Relaxed structures: GeHf2O6

Hydrostatic pressure was applied to GeHf2O6. The atoms and the lattice relaxed at each pressure.

GeHf2O6 (C222), at 0.5 GPa, relaxed in PBEsol (VASP):
{"group": "C222", "cell": {"a": 5.979, "b": 10.025, "c": 6.471}, "sites": [["Ge", "2c", 0, 0.5, 0.5], ["Hf", "4k", 0.25, 0.25, 0.825], ["O", "4g", 0, 0.2049, 0], ["O", "8l", 0.1687, 0.4003, 0.6553]]}

GeHf2O6 (C222), at 1 GPa, relaxed in PBEsol (VASP):
{"group": "C222", "cell": {"a": 5.964, "b": 10.005, "c": 6.461}, "sites": [["Ge", "2c", 0, 0.5, 0.5], ["Hf", "4k", 0.25, 0.25, 0.8251], ["O", "4g", 0, 0.2039, 0], ["O", "8l", 0.1694, 0.4006, 0.6554]]}

GeHf2O6 (C222), at 2 GPa, relaxed in PBEsol (VASP):
{"group": "C222", "cell": {"a": 5.933, "b": 9.954, "c": 6.448}, "sites": [["Ge", "2c", 0, 0.5, 0.5], ["Hf", "4k", 0.25, 0.25, 0.8254], ["O", "4g", 0, 0.2021, 0], ["O", "8l", 0.171, 0.4012, 0.6555]]}
